Relaxed structures: Si

Films of Si with (001) faces were cut to different thicknesses. Hydrogen caps every broken bond. The in-plane lattice was held at the bulk's, and all atoms relaxed.

The (001) surface of Si (Fd-3m), 6.8 Å film, hydrogen-capped, relaxed in PBEsol (ABINIT):
9
Lattice="3.8405 0 0 0 3.8405 0 0 0 20.1379" pbc="T T F"
H 1.155 1.92 6.451
H 2.685 1.92 6.451
Si 0 1.92 7.381
Si 0 0 8.714
Si 1.92 0 10.069
Si 1.92 1.92 11.424
Si 0 1.92 12.757
H 0 0.765 13.687
H 0 3.075 13.687

The (001) surface of Si (Fd-3m), 12.2 Å film, hydrogen-capped, relaxed in PBEsol (ABINIT):
13
Lattice="3.8405 0 0 0 3.8405 0 0 0 25.5783" pbc="T T F"
H 1.155 1.92 6.457
H 2.685 1.92 6.457
Si 0 1.92 7.388
Si 0 0 8.722
Si 1.92 0 10.078
Si 1.92 1.92 11.433
Si 0 1.92 12.789
Si 0 0 14.145
Si 1.92 0 15.5
Si 1.92 1.92 16.856
Si 0 1.92 18.191
H 0 0.765 19.121
H 0 3.075 19.121
